Mg2Pb2SbPAs2 (P1)

Mg2Pb2SbPAs2 was built from MgSnPAs (Cc) by making a 2 + 2 superlattice of P and Sb (001) planes ({001} on the underlying tetragonal axes), then replacing Sn by Pb.

The geometry is from HSE06 (VASP, 500 eV cutoff). Single-point runs followed with r2SCAN-L (VASP). Values from r2SCAN (VASP) follow a separate relaxation.

Computing times, on virtual CPUs of a shared Intel Xeon server
Method | k-points | One run
HSE06 (VASP) | 3×3×2 | 16 min on 16 CPUs
r2SCAN (VASP) | 4×4×2 | 4 min on 4 CPUs
mBJ (VASP) | 4×4×2 | 47 min on 1 CPU
r2SCAN-L (VASP) | 4×4×2 | 16 min on 2 CPUs
r2SCANh (VASP) | 2×2×1 | 3.2 min on 4 CPUs
One run is the wall time to compute the 16-atom cell from scratch, at fixed geometry with those k-points, plus any analysis of its bands, orbitals and charges, which differs between methods. Semilocal runs correct the energies, forces and stresses of HSE06 (VASP) for a coarse k-mesh, and a single run's time leaves them out.

Spin-orbit coupling is left out of the properties listed below, though the crystal holds Pb and Sb. The formation energy's elemental references include orthorhombic P. r2SCAN-L is an orbital-free form of r2SCAN, which takes the density's Laplacian in place of the kinetic energy density. r2SCAN-L typically makes a semiconductor's gap 0.8 eV too narrow. The HSE06 k-mesh is coarse, which can put its gap about 0.1 eV off.

The crystal is triclinic (P1). Its primitive cell in POSCAR format:
Mg2Pb2SbPAs2
1.0
0.0004 -6.2185 0.0099
-6.1963 0 0.0247
-0.0056 -0.0335 -12.3878
Mg Sb P As Pb
4 2 2 4 4
Direct
0.8658 0.1248 0.0006
0.421 0.6381 0.5003
0.4053 0.1282 0.7716
0.856 0.6426 0.2274
0.1502 0.8854 0.6307
0.1258 0.4238 0.3699
0.6301 0.3756 0.1177
0.6364 0.8675 0.8826
0.1267 0.3605 0.8811
0.638 0.8809 0.3665
0.6118 0.3737 0.6328
0.127 0.8853 0.1184
0.8762 0.6181 0.7577
0.3823 0.1358 0.2431
0.8713 0.1401 0.4997
0.3797 0.6235 0.9996

Property | HSE06 | r2SCAN | r2SCAN-L
Band gap (eV) | 0.38 | 0.13 | 0.06
Formation energy (eV/atom) | −0.169 | −0.206 | n/a
Volume per atom (Å³) | 29.83 | 30.03 | n/a

In HSE06 the valence edge is mainly Sb p and As p. PBEsol in the program VASP disagrees on the formation energy, giving −0.049 eV/atom. The machine-learned potential SevenNet-0 has no result, as it relaxes the crystal to another structure.